Relaxed structures: Mg4ZnO5

In Mg4ZnO5, one Mg atom in 12 (site 1 of 2) was replaced by Al or Ag. All runs used one cell of 30 atoms, in which the atoms and the lattice relaxed.

Al substituting for Mg (site 1 of 2) in Mg4ZnO5 (C2/m), 1 in 12, relaxed in r2SCAN (VASP):
30
Lattice="-4.9773 -4.4819 0.0062 -4.9773 4.4819 0.0062 3.6278 0 -6.3743" pbc="T T T"
O -2.755 -2.988 -5.702
O -2.875 0.107 -5.636
O -2.875 2.881 -5.636
Mg -4.088 -1.498 -5.095
Mg 0.89 0.004 -5.101
Al -4.089 1.494 -5.071
O -0.368 -1.586 -4.453
O -5.345 0.093 -4.446
O -0.449 1.494 -4.431
Mg -1.823 -2.988 -3.827
Mg -1.826 -0.001 -3.842
Mg -1.826 2.989 -3.842
O -3.22 1.494 -3.272
O -3.156 -1.501 -3.175
O -8.133 0.007 -3.168
Mg -4.506 -2.988 -2.543
Mg -4.508 -0.003 -2.516
Mg -4.508 2.991 -2.516
O -5.886 -1.498 -1.966
O -0.909 0.004 -1.972
O -5.885 1.494 -1.928
Mg -2.228 -1.495 -1.269
Mg -7.205 0.001 -1.263
Mg -2.225 1.494 -1.268
O -3.549 0.004 -0.672
O -3.549 2.984 -0.672
O -3.516 -2.988 -0.542
Zn -4.976 -1.502 -0.016
Zn 0.001 0.008 -0.022
Zn -4.958 1.494 -0.003

Al substituting for Mg (site 1 of 2) in Mg4ZnO5 (C2/m), 1 in 12, relaxed in PBEsol (VASP):
30
Lattice="-4.9875 -4.4957 0.0051 -4.9875 4.4957 0.0051 3.6338 0 -6.3881" pbc="T T T"
O -2.754 -2.997 -5.721
O -2.876 0.107 -5.656
O -2.876 2.891 -5.656
Mg -4.099 -1.503 -5.108
Mg 0.889 0.005 -5.113
Al -4.101 1.499 -5.085
O -0.372 -1.59 -4.467
O -5.359 0.091 -4.462
O -0.451 1.499 -4.442
Mg -1.83 -0.001 -3.855
Mg -1.83 2.998 -3.855
Mg -1.828 -2.997 -3.84
O -3.229 1.499 -3.282
O -3.163 -1.505 -3.182
O -8.151 0.006 -3.177
Mg -4.516 -2.997 -2.543
Mg -4.519 -0.003 -2.52
Mg -4.519 3 -2.52
O -5.898 -1.503 -1.967
O -0.911 0.004 -1.972
O -5.897 1.499 -1.932
Mg -2.23 -1.499 -1.271
Mg -7.217 0 -1.266
Mg -2.228 1.499 -1.269
O -3.565 0.003 -0.669
O -3.565 2.994 -0.669
O -3.527 -2.997 -0.542
Zn -4.982 -1.504 -0.017
Zn 0.006 0.006 -0.022
Zn -4.971 1.499 -0.006

Ag substituting for Mg (site 1 of 2) in Mg4ZnO5 (C2/m), 1 in 12, spin-polarized, relaxed in r2SCAN (VASP):
30
Lattice="-4.9636 -4.477 -0.0375 -4.9636 4.477 -0.0375 3.5617 0 -6.4505" pbc="T T T"
O -2.723 -0.056 -5.874
O -2.723 3.041 -5.874
O -2.772 -2.985 -5.829
Mg -4.12 -1.487 -5.205
Mg 0.843 -0.005 -5.167
Ag -4.12 1.492 -5.204
O -0.537 -1.433 -4.472
O -5.501 -0.059 -4.51
O -0.496 1.492 -4.52
Mg -1.857 -2.985 -3.912
Mg -1.867 0.022 -3.877
Mg -1.867 2.963 -3.877
O -3.197 -1.475 -3.297
O 1.767 -0.017 -3.259
O -3.107 1.492 -3.061
Mg -4.556 -2.985 -2.676
Mg -4.515 0.007 -2.589
Mg -4.515 2.978 -2.589
O -5.886 -1.472 -2.008
O -0.922 -0.02 -1.971
O -5.887 1.492 -2.011
Mg -7.22 0.007 -1.38
Mg -2.257 -1.5 -1.342
Mg -2.217 1.492 -1.269
O -3.659 -2.985 -0.898
O -3.571 -0.02 -0.652
O -3.571 3.005 -0.652
Zn -4.937 -4.446 -0.079
Zn -4.937 -1.523 -0.079
Zn -4.933 1.492 -0.039

Ag substituting for Mg (site 1 of 2) in Mg4ZnO5 (C2/m), 1 in 12, spin-polarized, relaxed in PBEsol (VASP):
30
Lattice="-4.9734 -4.4863 -0.0374 -4.9734 4.4863 -0.0374 3.5689 0 -6.4587" pbc="T T T"
O -2.726 -0.053 -5.883
O -2.726 3.044 -5.883
O -2.774 -2.991 -5.838
Mg -4.132 -1.487 -5.212
Mg 0.842 -0.008 -5.175
Ag -4.127 1.495 -5.208
O -0.538 -1.439 -4.482
O -5.512 -0.057 -4.519
O -0.498 1.495 -4.527
Mg -1.858 -2.991 -3.923
Mg -1.876 0.024 -3.888
Mg -1.875 2.967 -3.888
O -3.203 -1.479 -3.299
O 1.77 -0.017 -3.262
O -3.113 1.495 -3.065
Mg -4.565 -2.991 -2.679
Mg -4.523 0.008 -2.591
Mg -4.523 2.983 -2.591
O -5.897 -1.475 -2.009
O -0.923 -0.021 -1.972
O -5.898 1.495 -2.012
Mg -7.232 0.009 -1.375
Mg -2.259 -1.505 -1.338
Mg -2.217 1.495 -1.267
O -3.67 -2.991 -0.891
O -3.581 -0.02 -0.65
O -3.581 3.011 -0.65
Zn -4.944 -4.455 -0.08
Zn -4.944 -1.527 -0.08
Zn -4.945 1.495 -0.043
